Crystal record: Nb2W5C2N5 (P-6m2)

The starting structure is that of WN (P-6m2), with 2/7 of the W replaced by Nb and 2/7 of the N replaced by C in one ordered arrangement.

How was it computed?
VASP relaxed the cell in r2SCAN, with PBE PAW potentials (C, N, Nb_sv, W_sv), a 520 eV cutoff, Gaussian smearing of 0.1 eV. That geometry also served for the hybrid HSE06 (VASP). A copy was also relaxed with PBEsol (Quantum ESPRESSO) and the machine-learned potential MACE-MPA-0.

Computing times, on virtual CPUs of a shared Intel Xeon server
Method | k-points | One run
r2SCAN (VASP) | 12×12×2 | not given
r2SCAN (GPAW) | 12×12×2 | 4.7 min on 8 CPUs
PBEsol (Quantum ESPRESSO) | 12×12×2 | not given
MGGAC (VASP) | 12×12×2 | not given
SCAN (VASP) | 12×12×2 | not given
HSE06 (VASP) | 12×12×2 | not given
MACE-MPA-0 | n/a | under 1 s on 1 CPU
PBEsol+DMFT (w2dynamics) | 16×16×2 | not given
One run is the wall time to compute the 14-atom cell from scratch, at fixed geometry with those k-points, plus any analysis of its bands, orbitals and charges, which differs between methods. HSE06 (VASP) takes its exact exchange from every second k-point along each axis. DMFT's k-points and times are for primitive cells, which can have fewer atoms, and one run covers its bands and all the iterations of its loop.

The formation energy's elemental references include diamond-cubic C. HSE06 tends to make a metal's bands too wide and its moments too large, so a GGA is often nearer to measurement. The density of states is a broadened average over interpolated bands, and can be 20% or more from the value at the Fermi level itself.

Where are the atoms?
data_Nb2W5C2N5
_symmetry_space_group_name_H-M 'P-6m2'
_symmetry_Int_Tables_number 187
_cell_length_a 2.908
_cell_length_b 2.908
_cell_length_c 19.99
_cell_angle_alpha 90
_cell_angle_beta 90
_cell_angle_gamma 120
loop_
_atom_site_label
_atom_site_fract_x
_atom_site_fract_y
_atom_site_fract_z
C1 0.6667 0.3333 0.3583
N1 0.6667 0.3333 0.2176
N2 0.6667 0.3333 0.0694
N3 0.6667 0.3333 0.5
Nb1 0 0 0.1437
W1 0 0 0
W2 0 0 0.288
W3 0 0 0.4282

What does the calculation predict?
Method | Formation energy (eV/atom) | Bulk modulus (GPa) | Density of states within 0.4 eV of E_F (states/eV per atom)
r2SCAN | −0.594 | n/a | 0.33
PBEsol | −0.648 | n/a | 0.33
MACE-MPA-0 | −0.416 | 391 | n/a
HSE06 | n/a | n/a | 0.28

What is known of its stability?
At 0 K, MACE-MPA-0 finds no imaginary vibration in a supercell of 56 atoms.